CuAg3 (P-6m2)

CuAg3 was modelled from AuAg3 (P-6m2) by replacing Au by Cu.

Method
Our DFT code relaxed the cell in r2SCAN, with our DFT code's soft PAW datasets, plane waves to 500 eV, Gaussian smearing of 0.1 eV. A copy was also relaxed with the hybrid HSE06 (our DFT code).

Computing times, on virtual CPUs of a shared AMD EPYC server
Method | k-points | One run
r2SCAN (our DFT code) | 14×14×4 | 38 s on 1 CPU
MS-PBEl (VASP) | 14×14×4 | not given
rSCAN (GPAW) | 14×14×4 | not given
HSE06 (our DFT code) | 11×11×3 | 43 s on 2 CPUs
One run is the wall time to compute the 4-atom cell from scratch, at fixed geometry with those k-points, plus any analysis of its bands, orbitals and charges, which differs between methods.

The plasma energy is the unscreened one, from the bands' slopes on the Fermi surface, which was sampled on a fine grid of its own, and not on the k-mesh. It is not the plasmon's energy, which is shifted by transitions between bands. Among metals that have been measured, Drude fits to optical data mostly come within 10% of such values for simple and noble metals. They are up to about 40% lower for transition metals and their compounds, and lower still for strongly correlated ones. The mean over directions is a root mean square. The resistivity is only the part that phonons cause in a perfect, ordered crystal, by the Boltzmann equation with harmonic phonons and no thermal expansion. In tests, half of 74 compounds measured 1.1 to 2 times r2SCAN's value, or 1.2 to 2.1 times PBEsol's, in part from their defects. A quarter measured more, carbides often several times as much, and a few about a third less than was computed. The mean over directions is the inverse of the mean conductivity, and is near a polycrystal's value. HSE06 tends to make a metal's bands too wide and its moments too large, so a GGA is often nearer to measurement.

Properties
Method | Formation energy (eV/atom) | Volume per atom (Å³) | Resistivity from phonons at 300 K (mean over directions), in μΩ cm | Drude plasma energy (mean over directions), in eV
r2SCAN | 0.087 | 15.99 | 4.30 | 8.89
HSE06 | 0.069 | 16.46 | n/a | n/a

It has no band gap in r2SCAN. It has none in HSE06 either. PBEsol in our DFT code disagrees on the resistivity from phonons at 300 K (mean over directions), giving 3.17 μΩ cm.

Stability
At 0 K, r2SCAN finds no imaginary vibration in a supercell of 200 atoms. In r2SCAN it is unstable against its elements.

Structure
{"space_group": "P-6m2 (No. 187)", "abc_angstrom": [2.847, 2.847, 9.113], "angles": [90, 90, 120], "sites": [["Ag", "1e", 0.6667, 0.3333, 0], ["Ag", "2g", 0, 0, 0.2661], ["Cu", "1f", 0.6667, 0.3333, 0.5]]}